Relaxed structures: Mg4Te3S

In Mg4Te3S, every Mg atom was replaced by Ca, Zn or Cd. Each began in the structure of Mg4Te3S, and the atoms and the lattice relaxed within its symmetry.

Mg4Te3S (Amm2), relaxed in OFR2 (VASP):
{"group": "Amm2", "cell": {"a": 4.452, "b": 10.803, "c": 10.328}, "sites": [["Mg", "2b", 0.5, 0, 0.3074], ["Mg", "2b", 0.5, 0, 0.6647], ["Mg", "4d", 0, 0.1605, 0.0207], ["S", "2a", 0, 0, 0.1929], ["Te", "2a", 0, 0, 0.8133], ["Te", "4e", 0.5, 0.194, 0.4902]]}

Zn4Te3S (Amm2), relaxed in HSE06 (VASP):
{"group": "Amm2", "cell": {"a": 4.235, "b": 10.437, "c": 10.081}, "sites": [["S", "2a", 0, 0, 0.187], ["Te", "2a", 0, 0, 0.8158], ["Te", "4e", 0.5, 0.1895, 0.4946], ["Zn", "2b", 0.5, 0, 0.3066], ["Zn", "2b", 0.5, 0, 0.6689], ["Zn", "4d", 0, 0.1635, 0.0163]]}

Zn4Te3S (Amm2), relaxed in PBEsol (VASP):
{"group": "Amm2", "cell": {"a": 4.189, "b": 10.331, "c": 9.958}, "sites": [["S", "2a", 0, 0, 0.1874], ["Te", "2a", 0, 0, 0.8156], ["Te", "4e", 0.5, 0.1898, 0.4942], ["Zn", "2b", 0.5, 0, 0.3066], ["Zn", "2b", 0.5, 0, 0.6682], ["Zn", "4d", 0, 0.1632, 0.0169]]}

Zn4Te3S (Amm2), relaxed in r2SCAN (VASP):
{"group": "Amm2", "cell": {"a": 4.218, "b": 10.4, "c": 10.015}, "sites": [["S", "2a", 0, 0, 0.188], ["Te", "2a", 0, 0, 0.8149], ["Te", "4e", 0.5, 0.1906, 0.4946], ["Zn", "2b", 0.5, 0, 0.3069], ["Zn", "2b", 0.5, 0, 0.6681], ["Zn", "4d", 0, 0.1626, 0.0165]]}

Zn4Te3S (Amm2), relaxed in OFR2 (VASP):
{"group": "Amm2", "cell": {"a": 4.184, "b": 10.315, "c": 9.916}, "sites": [["S", "2a", 0, 0, 0.1884], ["Te", "2a", 0, 0, 0.815], ["Te", "4e", 0.5, 0.1906, 0.4941], ["Zn", "2b", 0.5, 0, 0.307], ["Zn", "2b", 0.5, 0, 0.6675], ["Zn", "4d", 0, 0.163, 0.017]]}

Cd4Te3S (Amm2), relaxed in HSE06 (VASP) (doubtful: two programs disagree under PBEsol):
{"group": "Amm2", "cell": {"a": 4.538, "b": 11.201, "c": 10.813}, "sites": [["Cd", "2b", 0.5, 0, 0.3055], ["Cd", "2b", 0.5, 0, 0.6714], ["Cd", "4d", 0, 0.1676, 0.0158], ["S", "2a", 0, 0, 0.1853], ["Te", "2a", 0, 0, 0.819], ["Te", "4e", 0.5, 0.1865, 0.4936]]}

Cd4Te3S (Amm2), relaxed in PBEsol (VASP) (doubtful: two programs disagree under PBEsol):
{"group": "Amm2", "cell": {"a": 4.496, "b": 11.1, "c": 10.688}, "sites": [["Cd", "2b", 0.5, 0, 0.3052], ["Cd", "2b", 0.5, 0, 0.6711], ["Cd", "4d", 0, 0.1677, 0.0163], ["S", "2a", 0, 0, 0.1856], ["Te", "2a", 0, 0, 0.8192], ["Te", "4e", 0.5, 0.1865, 0.4932]]}

Cd4Te3S (Amm2), relaxed in r2SCAN (VASP) (doubtful: two programs disagree under PBEsol):
{"group": "Amm2", "cell": {"a": 4.55, "b": 11.196, "c": 10.749}, "sites": [["Cd", "2b", 0.5, 0, 0.3059], ["Cd", "2b", 0.5, 0, 0.6702], ["Cd", "4d", 0, 0.167, 0.0165], ["S", "2a", 0, 0, 0.1872], ["Te", "2a", 0, 0, 0.8176], ["Te", "4e", 0.5, 0.1882, 0.4931]]}

Cd4Te3S (Amm2), relaxed in OFR2 (VASP):
{"group": "Amm2", "cell": {"a": 4.512, "b": 11.092, "c": 10.642}, "sites": [["Cd", "2b", 0.5, 0, 0.3058], ["Cd", "2b", 0.5, 0, 0.6702], ["Cd", "4d", 0, 0.1675, 0.0168], ["S", "2a", 0, 0, 0.1873], ["Te", "2a", 0, 0, 0.818], ["Te", "4e", 0.5, 0.1879, 0.4926]]}
